Li2PdI6 (P-31m)

The starting structure is a calculated one from the Alexandria database (agm005787029).

Method
The geometry is from HSE06+D3 (VASP, 520 eV cutoff) under symmetry constraints. Single-point runs followed with the hybrid HISS+SOC (our DFT code). Values from r2SCAN+D3(BJ) (our DFT code) and the machine-learned potential PET-OMAD-S+D3(BJ) follow a separate relaxation.

Computing times, on virtual CPUs of a shared AMD EPYC server
Method | k-points | One run
HSE06+D3 (VASP) | 3×3×3 | not given
r2SCAN+D3(BJ) (our DFT code) | 4×4×4 | 36 s on 1 CPU
mBEEF (VASP) | 4×4×4 | not given
SCAN (VASP) | 4×4×4 | not given
HISS+SOC (our DFT code) | 3×3×2 | 2.2 min on 4 CPUs
PET-OMAD-S+D3(BJ) | n/a | under 1 s on 1 CPU
PBEsol+DMFT (w2dynamics) | 6×6×6 | not given
One run is the wall time to compute the 9-atom cell from scratch, at fixed geometry with those k-points, plus any analysis of its bands, orbitals and charges, which differs between methods. Semilocal runs correct the energies, forces and stresses of HSE06+D3 (VASP) for a coarse k-mesh, and a single run's time leaves them out. DMFT's k-points and times are for primitive cells, which can have fewer atoms, and one run covers its bands and all the iterations of its loop.

The formation energy's elemental references include the I2 molecule. HSE06+D3 (VASP): In tests on layered crystals, this functional mostly had a layer's own lattice within 1%, but put the layers 2 to 3% too far apart. HISS is a doubly range-separated hybrid on PBE, with exact exchange only at middle range.

Structure
data_Li2PdI6
_symmetry_space_group_name_H-M 'P-31m'
_symmetry_Int_Tables_number 162
_cell_length_a 7.041
_cell_length_b 7.041
_cell_length_c 7.033
_cell_angle_alpha 90
_cell_angle_beta 90
_cell_angle_gamma 120
loop_
_atom_site_label
_atom_site_fract_x
_atom_site_fract_y
_atom_site_fract_z
Li1 0.3333 0.6667 0
Pd1 0 0 0
I1 0 0.308 0.2237

Li has 6 I at 2.90 Å; Pd has 6 I at 2.68 Å.

Stability
At 0 K, rVV10 in our DFT code finds no imaginary vibration at the zone centre.

Properties
Property | Method and value
Band gap (eV) | HSE06+D3 gives 1.37, r2SCAN+D3(BJ) gives 0.77, HISS+SOC gives 1.14
Formation energy (eV/atom) | r2SCAN+D3(BJ) gives −0.934, PET-OMAD-S+D3(BJ) gives −0.941
Volume per atom (Å³) | HSE06+D3 gives 33.55, r2SCAN+D3(BJ) gives 32.46, PET-OMAD-S+D3(BJ) gives 28.12
Bulk modulus (GPa) | PET-OMAD-S+D3(BJ) gives 21
Harmonic-mean hole mass (m_e) | r2SCAN+D3(BJ) gives 0.64
Shear modulus (GPa) | PET-OMAD-S+D3(BJ) gives 9

In HSE06+D3 the gap is indirect; the valence edge is mainly I p. Dynamical mean-field theory (PBEsol+DMFT in w2dynamics; U = 5.2 eV and J = 0.7 eV on Pd d; a static U of 3 eV on I p) describes the paramagnet at 600 K. Such results depend on U and J, and a gap is typically 0.6 eV off. The paramagnet is an insulator, whose states are 1% Pd d just below the gap and 20% just above. It has a gap of about 1.0 eV and no large unscreened d moment.